Relaxed structures: CdHgCl2Br2

The Cd and Hg atoms of CdHgCl2Br2 were arranged in different patterns on the sites that they share. All patterns used one cell of 12 atoms with 4 of these sites, and the atoms and the lattice relaxed.

CdHgCl2Br2 (P21/m), P21/m order with 0% unlike pairs, relaxed in PBE+D3(BJ) (GPAW):
{"group": "P2_1/m", "cell": {"a": 6.841, "b": 3.97, "c": 12.428, "beta": 99.63}, "sites": [["Br", "2e", 0.1201, 0.75, 0.1338], ["Br", "2e", 0.3788, 0.25, 0.3719], ["Cd", "2e", 0.2471, 0.75, 0.5009], ["Cl", "2e", 0.1186, 0.25, 0.6149], ["Cl", "2e", 0.3819, 0.75, 0.8793], ["Hg", "2e", 0.251, 0.25, 0.9997]]}

CdHgCl2Br2 (Pm), relaxed in PBE+D3(BJ) (GPAW):
{"group": "Pm", "cell": {"a": 6.583, "b": 3.963, "c": 6.858, "beta": 111.5}, "sites": [["Br", "1a", 0.2567, 0, 0.011], ["Br", "1b", 0.7332, 0.5, 0.9921], ["Cd", "1a", 0.9967, 0, 0.252], ["Cl", "1a", 0.7575, 0, 0.4902], ["Cl", "1b", 0.2288, 0.5, 0.4889], ["Hg", "1b", 0.992, 0.5, 0.7465]]}

CdHgCl2Br2 (P21/m), P21/m order with 67% unlike pairs, relaxed in PBE+D3(BJ) (GPAW):
{"group": "P2_1/m", "cell": {"a": 6.857, "b": 3.963, "c": 12.415, "beta": 99.41}, "sites": [["Br", "2e", 0.1343, 0.25, 0.118], ["Br", "2e", 0.3768, 0.75, 0.3798], ["Cd", "2e", 0.4947, 0.75, 0.7516], ["Cl", "2e", 0.1371, 0.75, 0.6319], ["Cl", "2e", 0.3738, 0.25, 0.8675], ["Hg", "2e", 0.002, 0.75, 0.2507]]}
